Monoclinic SrPdIn3Ga from first principles

This crystal was modelled from SrPdIn4 (Cmcm) by replacing 25% of the In by Ga in an ordered pattern.

The DFT code relaxed the cell in r2SCAN, with the DFT code's soft PAW datasets, plane waves to 500 eV, Gaussian smearing of 0.1 eV. A copy was also relaxed with PBEsol and the machine-learned potential PET-OMat-S.

Computing times, on virtual CPUs of a shared AMD EPYC server
Method | k-points | One run
r2SCAN | 7×5×7 | 2.5 min on 2 CPUs
PBEsol | 7×5×7 | 3.2 min on 1 CPU
PET-OMat-S | n/a | under 1 s on 1 CPU
One run is the wall time to compute the 12-atom cell from scratch, at fixed geometry with those k-points, plus any analysis of its bands, orbitals and charges, which differs between methods.

The density of states is a broadened average over interpolated bands, and can be 20% or more from the value at the Fermi level itself.

Property | r2SCAN | PBEsol | PET-OMat-S
Formation energy (eV/atom) | −0.531 | −0.491 | −0.466
Volume per atom (Å³) | 23.44 | 22.77 | 24.24
Bulk modulus (GPa) | 58 | 60 | 50
Density of states within 0.4 eV of E_F (states/eV per atom) | 0.36 | 0.38 | n/a
Shear modulus (GPa) | 27 | 27 | 22
Debye temperature from elasticity (K) | 227 | 226 | 206

It has no band gap in r2SCAN.

At 0 K, PBEsol finds no imaginary vibration at the zone centre. Its r2SCAN energy of mixing from SrPdIn4 and SrPdGa4 in the Cmcm structure is +7 meV/atom.

The crystal is monoclinic (Cm). Its primitive cell in POSCAR format:
SrPdIn3Ga
1.0
4.5442 0 0
0 -0.0329 7.3063
2.2721 -8.4738 0.0374
Sr Pd In Ga
2 2 6 2
Direct
0.3773 0.7345 0.2453
0.6234 0.2513 0.7531
0.7226 0.7454 0.5549
0.2776 0.2688 0.4448
0.9985 0.5094 0.0031
0.0037 0.9787 0.9925
0.4325 0.2466 0.1349
0.1791 0.5545 0.6417
0.8169 0.0574 0.3662
0.1874 0.9556 0.6251
0.5735 0.7479 0.8531
0.8074 0.4499 0.3852